Crystal record: Ba2NiZn (R3m)

The starting structure is a calculated one from the Open Quantum Materials Database.

How was it computed?
We optimised the atoms and lattice with plane-wave r2SCAN in our DFT code, keeping the symmetry. We then ran the hybrid HSE06 (our DFT code) on the result. For comparison we relaxed it with PBEsol (our DFT code) and the machine-learned potential SevenNet-0.

Computing times, on virtual CPUs of a shared AMD EPYC server
Method | k-points | One run
r2SCAN (our DFT code) | 9×9×9 | 1.9 min on 1 CPU
r2SCAN (VASP) | 9×9×9 | not given
PBEsol (our DFT code) | 9×9×9 | 68 s on 1 CPU
r2SCAN+rVV10 (our DFT code) | 9×9×9 | 68 s on 1 CPU
r2SCAN-L (VASP) | 9×9×9 | not given
HSE06 (our DFT code) | 9×9×9 | 1.9 min on 8 CPUs
SevenNet-0 | n/a | under 1 s on 1 CPU
One run is the wall time to compute the 4-atom cell from scratch, at fixed geometry with those k-points, plus any analysis of its bands, orbitals and charges, which differs between methods.

The properties listed below are for a state with no moment on Ni. The Fermi velocity is from interpolated bands, which at times puts it 10 to 20% too low. HSE06 tends to make a metal's bands too wide and its moments too large, so a GGA is often nearer to measurement. The density of states is a broadened average over interpolated bands, and can be 20% or more from the value at the Fermi level itself.

What does the calculation predict?
Property | r2SCAN | HSE06 | PBEsol | SevenNet-0
Formation energy (eV/atom) | −0.105 | n/a | −0.119 | −0.225
Volume per atom (Å³) | 35.81 | n/a | 33.43 | 35.75
Bulk modulus (GPa) | n/a | n/a | 18 | 15
Density of states at E_F (states/eV per atom) | 0.82 | 0.59 | 0.77 | n/a
Shear modulus (GPa) | n/a | n/a | 7 | 7
Debye temperature from elasticity (K) | n/a | n/a | 122 | 125
Highest phonon at Γ (cm⁻¹) | n/a | n/a | 170 | 132
Mean Fermi velocity (10⁵ m/s) | 3.0 | 3.8 | 3.2 | n/a

It has no band gap in r2SCAN. It has none in HSE06 either.

What is known of its stability?
At 0 K, PBEsol finds no imaginary vibration at the zone centre, though local-orbital WC in the program SIESTA finds almost no stiffness against one strain.

Where are the atoms?
The crystal is trigonal, R3m (No. 160, hexagonal axes), with a = 4.397 Å, c = 25.668 Å. Its sites are Ni 3a (0, 0, 0.4176); Zn 3a (0, 0, 0.7513); Ba 3a (0, 0, 0.0017), 3a (0, 0, 0.1675).